Relaxed structures: InBGaAl2P5

In InBGaAl2P5, every P atom was replaced by N or As. Each began in the structure of InBGaAl2P5, and the atoms and the lattice relaxed within its symmetry.

InBGaAl2As5 (R3m), held on the lattice of InBGaAl2P5, relaxed in PBEsol:
{"group": "R3m", "cell": {"a": 3.786, "c": 47.185}, "sites": [["Al", "3a", 0, 0, 0.0038], ["Al", "3a", 0, 0, 0.4045], ["As", "3a", 0, 0, 0.1436], ["As", "3a", 0, 0, 0.3548], ["As", "3a", 0, 0, 0.5442], ["As", "3a", 0, 0, 0.7559], ["As", "3a", 0, 0, 0.9544], ["B", "3a", 0, 0, 0.7987], ["Ga", "3a", 0, 0, 0.1933], ["In", "3a", 0, 0, 0.5969]]}
